Relaxed structures: GaP

In GaP, every P atom was replaced by As or Sb. Each began in the structure of GaP, and the atoms and the lattice relaxed within its symmetry.

GaAs (P63mc), relaxed in PBE+D4 (VASP):
{"group": "P6_3mc", "cell": {"a": 3.991, "c": 6.586}, "sites": [["As", "2b", "1/3", "2/3", 0.3738], ["Ga", "2b", "1/3", "2/3", 0.0002]]}

GaAs (P63mc), relaxed in PBE (SIESTA):
{"group": "P6_3mc", "cell": {"a": 4.081, "c": 6.721}, "sites": [["As", "2b", "1/3", "2/3", 0.3741], ["Ga", "2b", "1/3", "2/3", 0.9999]]}

GaSb (P63mc), relaxed in PBE+D4 (VASP):
{"group": "P6_3mc", "cell": {"a": 4.305, "c": 7.108}, "sites": [["Ga", "2b", "1/3", "2/3", 0.0002], ["Sb", "2b", "1/3", "2/3", 0.3738]]}

GaSb (P63mc), relaxed in PBE (SIESTA):
{"group": "P6_3mc", "cell": {"a": 4.406, "c": 7.256}, "sites": [["Ga", "2b", "1/3", "2/3", 0.9999], ["Sb", "2b", "1/3", "2/3", 0.3741]]}

GaAs (P63mc), held on the lattice of GaP, relaxed in PBEsol (Quantum ESPRESSO):
{"group": "P6_3mc", "cell": {"a": 3.834, "c": 6.32}, "sites": [["As", "2b", "1/3", "2/3", 0.3737], ["Ga", "2b", "1/3", "2/3", 0.0003]]}

GaAs (P63mc), held on the lattice of GaP, relaxed in PBE+D4 (VASP):
{"group": "P6_3mc", "cell": {"a": 3.827, "c": 6.315}, "sites": [["As", "2b", "1/3", "2/3", 0.3735], ["Ga", "2b", "1/3", "2/3", 0.0005]]}

GaAs (P63mc), held on the lattice of GaP, relaxed in PBE (SIESTA):
{"group": "P6_3mc", "cell": {"a": 3.907, "c": 6.439}, "sites": [["As", "2b", "1/3", "2/3", 0.3737], ["Ga", "2b", "1/3", "2/3", 0.0003]]}
